Relaxed structures: Mg3Sb2O8

In Mg3Sb2O8, a fraction x of the Sb atoms was replaced by Nb. Every composition used one cell of 13 atoms with 2 of these sites, and the atoms and the lattice relaxed.

Mg3Sb2O8 (R-3m), relaxed in r2SCAN+D3(BJ) (our DFT code):
{"group": "R-3m", "cell": {"a": 6.112, "c": 14.209}, "sites": [["Mg", "9d", 0, 0.5, 0.5], ["O", "6c", 0, 0, 0.2455], ["O", "18h", 0.0024, 0.5012, 0.7552], ["Sb", "6c", 0, 0, 0.3802]]}

Mg3Sb2O8 (R-3m), relaxed in OFR2 (VASP):
{"group": "R-3m", "cell": {"a": 6.137, "c": 14.204}, "sites": [["Mg", "9d", 0, 0.5, 0.5], ["O", "6c", 0, 0, 0.2446], ["O", "18h", 0.0056, 0.5028, 0.7552], ["Sb", "6c", 0, 0, 0.3808]]}

Mg3Sb2O8 (R-3m), relaxed in r2SCANh (VASP):
{"group": "R-3m", "cell": {"a": 6.116, "c": 14.236}, "sites": [["Mg", "9d", 0, 0.5, 0.5], ["O", "6c", 0, 0, 0.2458], ["O", "18h", 0.0019, 0.501, 0.7558], ["Sb", "6c", 0, 0, 0.3803]]}

Mg3Sb2O8 (R-3m), relaxed in HSE06 (VASP):
{"group": "R-3m", "cell": {"a": 6.145, "c": 14.272}, "sites": [["Mg", "9d", 0, 0.5, 0.5], ["O", "6c", 0, 0, 0.2464], ["O", "18h", 0.0006, 0.5003, 0.7559], ["Sb", "6c", 0, 0, 0.3807]]}

Mg3NbSbO8 (R3m), relaxed in PBEsol (our DFT code):
{"group": "R3m", "cell": {"a": 6.129, "c": 14.331}, "sites": [["Mg", "9b", 0.1674, 0.3348, 0.8329], ["Nb", "3a", 0, 0, 0.3766], ["O", "3a", 0, 0, 0.2426], ["O", "3a", 0, 0, 0.7534], ["O", "9b", 0.1699, 0.3397, 0.5799], ["O", "9b", 0.1727, 0.3454, 0.0902], ["Sb", "3a", 0, 0, 0.6182]]}

Mg3NbSbO8 (R3m), relaxed in r2SCAN+D3(BJ) (our DFT code):
{"group": "R3m", "cell": {"a": 6.089, "c": 14.332}, "sites": [["Mg", "9b", 0.1674, 0.3348, 0.8332], ["Nb", "3a", 0, 0, 0.3766], ["O", "3a", 0, 0, 0.2427], ["O", "3a", 0, 0, 0.7535], ["O", "9b", 0.1692, 0.3385, 0.5794], ["O", "9b", 0.1716, 0.3431, 0.09], ["Sb", "3a", 0, 0, 0.6193]]}

Mg3NbSbO8 (R3m), relaxed in OFR2 (VASP):
{"group": "R3m", "cell": {"a": 6.105, "c": 14.317}, "sites": [["Mg", "9b", 0.1674, 0.3349, 0.8329], ["Nb", "3a", 0, 0, 0.3765], ["O", "3a", 0, 0, 0.2422], ["O", "3a", 0, 0, 0.754], ["O", "9b", 0.1714, 0.3429, 0.5798], ["O", "9b", 0.1718, 0.3435, 0.0903], ["Sb", "3a", 0, 0, 0.6182]]}

Mg3NbSbO8 (R3m), relaxed in r2SCANh (VASP):
{"group": "R3m", "cell": {"a": 6.091, "c": 14.351}, "sites": [["Mg", "9b", 0.1675, 0.3349, 0.8333], ["Nb", "3a", 0, 0, 0.3768], ["O", "3a", 0, 0, 0.2431], ["O", "3a", 0, 0, 0.7532], ["O", "9b", 0.169, 0.3381, 0.5789], ["O", "9b", 0.1722, 0.3443, 0.0903], ["Sb", "3a", 0, 0, 0.6193]]}

Mg3NbSbO8 (R3m), relaxed in HSE06 (VASP):
{"group": "R3m", "cell": {"a": 6.117, "c": 14.377}, "sites": [["Mg", "9b", 0.1675, 0.335, 0.8333], ["Nb", "3a", 0, 0, 0.377], ["O", "3a", 0, 0, 0.2437], ["O", "3a", 0, 0, 0.7527], ["O", "9b", 0.1685, 0.337, 0.5789], ["O", "9b", 0.1734, 0.3467, 0.0904], ["Sb", "3a", 0, 0, 0.6189]]}

Mg3Nb2O8 (R-3m), relaxed in r2SCAN+D3(BJ) (our DFT code):
{"group": "R-3m", "cell": {"a": 6.062, "c": 14.468}, "sites": [["Mg", "9d", 0, 0.5, 0.5], ["Nb", "6c", 0, 0, 0.3768], ["O", "6c", 0, 0, 0.2436], ["O", "18h", 0.0072, 0.5036, 0.2446]]}

Mg3Nb2O8 (R-3m), relaxed in OFR2 (VASP):
{"group": "R-3m", "cell": {"a": 6.068, "c": 14.457}, "sites": [["Mg", "9d", 0, 0.5, 0.5], ["Nb", "6c", 0, 0, 0.377], ["O", "6c", 0, 0, 0.2435], ["O", "18h", 0.0066, 0.5033, 0.2445]]}

Mg3Nb2O8 (R-3m), relaxed in r2SCANh (VASP):
{"group": "R-3m", "cell": {"a": 6.063, "c": 14.481}, "sites": [["Mg", "9d", 0, 0.5, 0.5], ["Nb", "6c", 0, 0, 0.377], ["O", "6c", 0, 0, 0.2439], ["O", "18h", 0.0083, 0.5042, 0.2443]]}

Mg3Nb2O8 (R-3m), relaxed in HSE06 (VASP):
{"group": "R-3m", "cell": {"a": 6.087, "c": 14.498}, "sites": [["Mg", "9d", 0, 0.5, 0.5], ["Nb", "6c", 0, 0, 0.3771], ["O", "6c", 0, 0, 0.2445], ["O", "18h", 0.0105, 0.5052, 0.2444]]}
